Relaxed structures from a DFT study of As on Al's site in AlSb (F-43m)

They can include metastable forms and reference structures, such as a clean host or a free molecule. Learned potentials proposed many of the starting structures, and made any amorphous part.

A periodic cell (26 Al, 1 As and 27 Sb atoms), relaxed in HSE06:
54
Lattice="9.2372 0 -9.2372 0 9.2372 -9.2372 9.2372 9.2372 0" pbc="T T T"
Al 15.377 15.388 -18.438
Sb 10.751 10.782 -16.966
Sb 13.825 13.819 -16.94
Sb 16.805 16.906 -16.784
Al 15.386 12.307 -15.389
Al 12.308 15.376 -15.401
Al 18.45 15.385 -15.37
Sb 10.76 7.698 -13.852
Sb 13.848 10.75 -13.864
Sb 10.768 13.82 -13.885
Sb 13.855 16.9 -13.856
Sb 7.683 10.791 -13.837
Sb 16.931 13.83 -13.835
Al 6.168 6.149 -12.307
Al 12.327 6.177 -12.317
Al 9.234 9.248 -12.311
Al 12.321 12.308 -12.326
Al 9.275 15.391 -12.329
Sb 10.933 16.905 -10.9
Sb 10.78 4.646 -10.781
Sb 7.696 7.705 -10.777
Sb 13.863 7.703 -10.757
Sb 4.642 10.791 -10.79
Sb 10.778 10.786 -10.774
Sb 16.936 10.836 -10.769
Sb 13.877 13.83 -10.782
Sb 7.716 13.899 -10.756
Al 12.346 15.382 -9.259
As 9.213 18.365 -9.261
Al 6.157 3.084 -9.204
Al 9.237 6.173 -9.236
Al 6.165 9.247 -9.237
Al 12.315 9.245 -9.231
Al 9.239 12.324 -9.234
Sb 7.693 4.646 -7.693
Sb 4.625 7.697 -7.711
Sb 10.781 7.702 -7.693
Sb 7.702 10.786 -7.693
Sb 13.839 10.793 -7.682
Sb 10.765 13.894 -7.71
Al 3.066 3.114 -6.166
Al 9.201 3.062 -6.177
Al 3.057 9.211 -6.181
Al 9.246 9.246 -6.157
Al 6.101 0.027 -6.099
Al 6.159 6.176 -6.144
Sb 4.62 4.631 -4.617
Sb 7.72 7.704 -4.608
Sb 10.792 10.791 -4.628
Al 3.141 0.026 -3.133
Al 0.03 3.082 -3.075
Al 6.177 3.121 -3.062
Al 6.175 9.231 -3.06
Al 3.063 3.063 -0.039

A periodic cell (26 Al, 1 As and 27 Sb atoms, charge -1, net moment 1 μB), relaxed in HSE06:
54
Lattice="9.2372 0 -9.2372 0 9.2372 -9.2372 9.2372 9.2372 0" pbc="T T T"
Al 12.234 12.228 -18.407
Al 15.375 15.414 -18.404
Sb 10.558 10.592 -17.157
Sb 13.81 13.815 -16.951
Sb 16.768 16.89 -16.714
Al 12.212 9.295 -15.501
Al 9.308 12.23 -15.478
Al 15.373 12.326 -15.381
Al 12.334 15.375 -15.376
Al 9.222 6.171 -15.335
Al 6.132 9.3 -15.279
Sb 13.806 10.751 -13.904
Sb 10.759 13.819 -13.897
Sb 10.79 7.731 -13.844
Sb 7.731 10.844 -13.815
Sb 16.948 13.825 -13.822
Sb 13.885 16.914 -13.829
Al 9.276 3.087 -12.28
Al 6.193 6.149 -12.285
Al 12.328 6.2 -12.283
Al 3.197 9.294 -12.338
Al 9.252 9.264 -12.296
Al 15.374 9.27 -12.334
Al 12.331 12.328 -12.338
Al 6.216 12.396 -12.259
Al 9.312 15.42 -12.327
Sb 11.004 16.891 -10.929
Sb 7.722 7.715 -10.753
Sb 10.796 10.814 -10.756
Sb 16.882 10.844 -10.816
Sb 13.893 13.827 -10.766
Sb 10.811 4.631 -10.745
Sb 13.875 7.734 -10.74
Sb 4.661 10.843 -10.744
Sb 7.749 13.955 -10.725
Al 6.189 3.095 -9.191
Al 3.147 6.169 -9.249
Al 9.261 6.167 -9.214
Al 6.18 9.264 -9.222
Al 12.331 9.271 -9.204
Al 9.262 12.36 -9.211
Sb 7.73 4.635 -7.659
Sb 4.634 7.731 -7.681
Sb 10.803 7.713 -7.669
Sb 7.72 10.813 -7.676
Sb 13.867 10.813 -7.651
Sb 10.793 13.928 -7.681
Al 3.096 3.145 -6.136
Al 6.192 6.201 -6.139
Al 9.27 9.271 -6.138
Sb 4.651 4.671 -4.583
Sb 7.735 7.736 -4.592
Sb 10.824 10.81 -4.599
As 8.808 8.698 -0.419

A periodic cell (26 Al, 1 As and 27 Sb atoms, charge -2), relaxed in HSE06:
54
Lattice="9.2372 0 -9.2372 0 9.2372 -9.2372 9.2372 9.2372 0" pbc="T T T"
Sb 13.792 13.794 -16.965
Sb 10.781 10.713 -16.938
Sb 16.684 16.898 -16.732
Al 9.207 6.248 -15.423
Al 12.346 9.269 -15.369
Al 15.385 12.351 -15.356
Sb 10.767 7.735 -13.852
Sb 7.649 10.806 -13.86
Sb 10.742 13.79 -13.915
Sb 13.806 16.927 -13.896
Sb 13.912 10.756 -13.8
Sb 16.972 13.866 -13.838
Al 15.362 15.377 -12.35
Al 12.29 6.191 -12.301
Al 9.214 9.265 -12.323
Al 12.355 12.349 -12.326
Al 15.538 9.364 -12.171
Al 18.312 12.235 -12.225
Sb 10.997 16.887 -11.02
Sb 10.73 4.606 -10.822
Sb 7.669 7.704 -10.805
Sb 13.865 7.744 -10.794
Sb 4.619 10.81 -10.819
Sb 10.767 10.82 -10.796
Sb 7.696 13.945 -10.773
Sb 13.882 13.858 -10.74
Sb 17.216 10.582 -10.49
Al 15.485 12.23 -9.393
Al 9.214 6.149 -9.259
Al 3.066 6.234 -9.262
Al 6.154 9.265 -9.256
Al 15.327 6.179 -9.198
Al 12.307 9.264 -9.245
Al 9.228 12.361 -9.246
As 0.562 8.417 -8.689
Sb 7.656 4.603 -7.743
Sb 4.629 7.73 -7.703
Sb 10.748 7.714 -7.722
Sb 7.68 10.821 -7.705
Sb 13.831 10.866 -7.75
Sb 10.741 13.951 -7.732
Al 9.192 3.025 -6.24
Al 12.274 6.131 -6.193
Al 6.181 6.188 -6.18
Al 9.228 9.264 -6.163
Al 12.261 12.377 -6.213
Al 15.262 9.314 -6.134
Sb 4.59 4.671 -4.647
Sb 7.683 7.743 -4.603
Sb 10.721 10.87 -4.639
Al 12.339 9.322 -3.204
Al 6.154 3.158 -3.084
Al 9.276 6.178 -3.138
Al 2.999 3.034 -0.045

A periodic cell (AlSb), relaxed in DD-RSH-CAM:
{"group": "F-43m", "cell": {"a": 6.158}, "sites": [["Al", "4c", 0.25, 0.25, 0.25], ["Sb", "4a", 0, 0, 0]]}

A periodic cell (26 Al, 1 As and 27 Sb atoms, charge +2), relaxed in DD-RSH-CAM:
54
Lattice="9.2372 0 -9.2372 0 9.2372 -9.2372 9.2372 9.2372 0" pbc="T T T"
Sb 10.822 10.821 -16.879
Sb 13.876 13.876 -16.914
Sb 16.919 16.912 -16.919
Sb 13.861 10.808 -13.851
Sb 16.918 13.873 -13.867
Sb 13.856 16.933 -13.855
Sb 10.777 7.699 -13.822
Sb 7.702 10.768 -13.834
Sb 10.798 13.872 -13.842
Al 6.162 6.171 -12.311
Al 9.237 9.236 -12.295
Al 12.304 12.31 -12.298
Sb 10.767 4.641 -10.766
Sb 7.695 7.702 -10.776
Sb 13.825 7.697 -10.776
Sb 4.633 10.77 -10.763
Sb 10.774 10.777 -10.774
Sb 16.889 10.813 -10.831
Sb 7.695 13.819 -10.78
Sb 13.839 13.876 -10.793
Sb 10.792 16.913 -10.793
As 9.241 0.036 -9.233
Al 6.133 3.103 -9.193
Al 3.093 6.141 -9.169
Al 9.236 6.182 -9.237
Al 6.176 9.237 -9.234
Al 12.298 9.236 -9.237
Al 9.239 12.3 -9.235
Sb 7.703 4.64 -7.71
Sb 4.646 7.702 -7.695
Sb 10.778 7.7 -7.697
Sb 7.701 10.776 -7.699
Sb 13.841 10.769 -7.709
Sb 10.78 13.824 -7.692
Al 3.091 3.068 -6.152
Al 6.149 6.136 -6.155
Al 12.314 6.173 -6.162
Al 9.237 9.234 -6.176
Al 6.176 12.31 -6.17
Al 6.143 0.045 -6.143
Al 9.177 3.109 -6.126
Al 0.066 6.141 -6.14
Al 3.108 9.171 -6.123
Sb 7.698 7.693 -4.652
Sb 4.618 4.608 -4.619
Sb 10.773 10.767 -4.64
Al 3.097 0.046 -3.093
Al 0.058 3.104 -3.108
Al 6.144 3.067 -3.086
Al 3.085 6.136 -3.083
Al 9.173 6.137 -3.092
Al 6.131 9.161 -3.109
Al 6.146 6.138 -0.068
Al 3.103 3.11 -0.045

A periodic cell (26 Al, 1 As and 27 Sb atoms, charge +1, net moment 1 μB), relaxed in DD-RSH-CAM:
54
Lattice="9.2372 0 -9.2372 0 9.2372 -9.2372 9.2372 9.2372 0" pbc="T T T"
Sb 10.802 10.821 -16.907
Sb 13.854 13.857 -16.924
Sb 16.872 16.904 -16.862
Sb 13.855 10.784 -13.856
Sb 10.785 13.855 -13.858
Sb 16.926 13.858 -13.852
Sb 13.856 16.925 -13.854
Sb 10.775 7.697 -13.837
Sb 7.699 10.774 -13.836
Al 6.164 6.164 -12.31
Al 9.24 9.237 -12.302
Al 6.159 12.319 -12.312
Al 12.313 12.312 -12.311
Sb 10.775 4.641 -10.773
Sb 7.697 7.702 -10.775
Sb 13.844 7.697 -10.773
Sb 4.634 10.775 -10.773
Sb 10.778 10.781 -10.776
Sb 16.904 10.834 -10.808
Sb 7.702 13.852 -10.771
Sb 13.858 13.858 -10.786
Sb 10.849 16.903 -10.84
Al 6.141 3.098 -9.199
Al 3.097 6.143 -9.21
Al 9.238 6.175 -9.236
Al 6.169 9.237 -9.233
Al 12.306 9.236 -9.239
Al 9.238 12.308 -9.236
As 9.234 18.467 -9.24
Sb 7.699 4.641 -7.701
Sb 4.633 7.697 -7.699
Sb 10.778 7.701 -7.697
Sb 7.698 10.78 -7.696
Sb 13.842 10.774 -7.7
Sb 10.773 13.851 -7.702
Al 6.15 6.148 -6.15
Al 12.312 6.164 -6.161
Al 9.235 9.235 -6.169
Al 6.164 12.313 -6.161
Al 12.314 12.316 -6.161
Al 6.131 0.032 -6.128
Al 9.193 3.095 -6.142
Al 0.028 6.144 -6.139
Al 3.088 9.194 -6.147
Sb 4.617 4.608 -4.619
Sb 7.7 7.695 -4.633
Sb 10.775 10.773 -4.635
Al 3.108 0.032 -3.105
Al 0.042 3.097 -3.096
Al 3.089 6.148 -3.084
Al 9.212 6.145 -3.092
Al 6.15 9.197 -3.088
Al 3.094 3.095 -0.038
Al 6.145 6.145 -0.023

A periodic cell (26 Al, 1 As and 27 Sb atoms), relaxed in DD-RSH-CAM:
54
Lattice="9.2372 0 -9.2372 0 9.2372 -9.2372 9.2372 9.2372 0" pbc="T T T"
Al 15.377 15.388 -18.438
Sb 10.751 10.782 -16.966
Sb 13.825 13.819 -16.94
Sb 16.805 16.906 -16.784
Al 15.386 12.307 -15.389
Al 12.308 15.376 -15.401
Al 18.45 15.385 -15.37
Sb 10.76 7.698 -13.852
Sb 13.848 10.75 -13.864
Sb 10.768 13.82 -13.885
Sb 13.855 16.9 -13.856
Sb 7.683 10.791 -13.837
Sb 16.931 13.83 -13.835
Al 6.168 6.149 -12.307
Al 12.327 6.177 -12.317
Al 9.234 9.248 -12.311
Al 12.321 12.308 -12.326
Al 9.275 15.391 -12.329
Sb 10.933 16.905 -10.9
Sb 10.78 4.646 -10.781
Sb 7.696 7.705 -10.777
Sb 13.863 7.703 -10.757
Sb 4.642 10.791 -10.79
Sb 10.778 10.786 -10.774
Sb 16.936 10.836 -10.769
Sb 13.877 13.83 -10.782
Sb 7.716 13.899 -10.756
Al 12.346 15.382 -9.259
As 9.213 18.365 -9.261
Al 6.157 3.084 -9.204
Al 9.237 6.173 -9.236
Al 6.165 9.247 -9.237
Al 12.315 9.245 -9.231
Al 9.239 12.324 -9.234
Sb 7.693 4.646 -7.693
Sb 4.625 7.697 -7.711
Sb 10.781 7.702 -7.693
Sb 7.702 10.786 -7.693
Sb 13.839 10.793 -7.682
Sb 10.765 13.894 -7.71
Al 3.066 3.114 -6.166
Al 9.201 3.062 -6.177
Al 3.057 9.211 -6.181
Al 9.246 9.246 -6.157
Al 6.101 0.027 -6.099
Al 6.159 6.176 -6.144
Sb 4.62 4.631 -4.617
Sb 7.72 7.704 -4.608
Sb 10.792 10.791 -4.628
Al 3.141 0.026 -3.133
Al 0.03 3.082 -3.075
Al 6.177 3.121 -3.062
Al 6.175 9.231 -3.06
Al 3.063 3.063 -0.039

A periodic cell (26 Al, 1 As and 27 Sb atoms, charge -1, net moment 1 μB), relaxed in DD-RSH-CAM:
54
Lattice="9.2372 0 -9.2372 0 9.2372 -9.2372 9.2372 9.2372 0" pbc="T T T"
Al 12.23 12.224 -18.405
Al 15.376 15.415 -18.403
Sb 10.548 10.582 -17.167
Sb 13.809 13.814 -16.954
Sb 16.769 16.893 -16.713
Al 12.208 9.297 -15.505
Al 9.31 12.227 -15.482
Al 15.372 12.326 -15.381
Al 12.334 15.374 -15.376
Al 9.223 6.172 -15.334
Al 6.132 9.303 -15.277
Sb 13.805 10.749 -13.905
Sb 10.757 13.819 -13.897
Sb 10.791 7.732 -13.845
Sb 7.733 10.847 -13.815
Sb 16.949 13.823 -13.822
Sb 13.885 16.914 -13.829
Al 9.278 3.087 -12.278
Al 6.193 6.148 -12.285
Al 12.328 6.2 -12.283
Al 3.199 9.296 -12.338
Al 9.252 9.264 -12.296
Al 15.374 9.27 -12.333
Al 12.331 12.329 -12.339
Al 6.217 12.397 -12.258
Al 9.313 15.422 -12.326
Sb 11.005 16.894 -10.927
Sb 7.722 7.715 -10.753
Sb 10.796 10.815 -10.756
Sb 16.885 10.843 -10.813
Sb 13.893 13.826 -10.765
Sb 10.813 4.631 -10.744
Sb 13.876 7.735 -10.74
Sb 4.662 10.846 -10.742
Sb 7.75 13.958 -10.724
Al 6.19 3.095 -9.189
Al 3.148 6.169 -9.248
Al 9.261 6.167 -9.213
Al 6.18 9.264 -9.221
Al 12.331 9.271 -9.205
Al 9.261 12.36 -9.211
Sb 7.731 4.635 -7.657
Sb 4.634 7.732 -7.68
Sb 10.803 7.713 -7.668
Sb 7.719 10.813 -7.675
Sb 13.867 10.813 -7.651
Sb 10.793 13.929 -7.681
Al 3.096 3.145 -6.137
Al 6.192 6.201 -6.139
Al 9.269 9.271 -6.138
Sb 4.651 4.671 -4.583
Sb 7.735 7.736 -4.592
Sb 10.824 10.81 -4.6
As 8.804 8.69 -0.423

A periodic cell (26 Al, 1 As and 27 Sb atoms, charge -2), relaxed in DD-RSH-CAM:
54
Lattice="9.2372 0 -9.2372 0 9.2372 -9.2372 9.2372 9.2372 0" pbc="T T T"
Sb 13.792 13.792 -16.966
Sb 10.778 10.711 -16.942
Sb 16.682 16.902 -16.734
Al 9.206 6.249 -15.423
Al 12.345 9.27 -15.369
Al 15.385 12.351 -15.355
Sb 10.768 7.736 -13.852
Sb 7.649 10.806 -13.858
Sb 10.74 13.788 -13.916
Sb 13.806 16.927 -13.896
Sb 13.914 10.754 -13.798
Sb 16.975 13.866 -13.837
Al 15.362 15.375 -12.351
Al 12.29 6.191 -12.301
Al 9.214 9.265 -12.322
Al 12.357 12.349 -12.326
Al 15.544 9.367 -12.165
Al 18.308 12.23 -12.219
Sb 10.996 16.89 -11.021
Sb 10.728 4.606 -10.825
Sb 7.669 7.703 -10.805
Sb 13.866 7.746 -10.797
Sb 4.62 10.811 -10.819
Sb 10.767 10.82 -10.796
Sb 7.697 13.946 -10.772
Sb 13.884 13.858 -10.737
Sb 17.229 10.57 -10.476
Al 15.491 12.224 -9.397
Al 9.214 6.148 -9.259
Al 3.067 6.235 -9.263
Al 6.154 9.264 -9.256
Al 15.326 6.179 -9.201
Al 12.308 9.264 -9.245
Al 9.229 12.361 -9.246
As 0.562 8.413 -8.689
Sb 13.832 10.87 -7.753
Sb 7.653 4.602 -7.745
Sb 4.629 7.731 -7.702
Sb 10.748 7.714 -7.723
Sb 7.679 10.822 -7.705
Sb 10.741 13.955 -7.733
Al 9.189 3.024 -6.242
Al 12.274 6.13 -6.194
Al 6.181 6.187 -6.18
Al 9.228 9.265 -6.162
Al 12.259 12.377 -6.214
Al 15.26 9.318 -6.134
Sb 4.589 4.67 -4.648
Sb 7.681 7.745 -4.601
Sb 10.717 10.874 -4.638
Al 12.339 9.327 -3.206
Al 6.154 3.159 -3.084
Al 9.274 6.177 -3.139
Al 2.997 3.033 -0.048
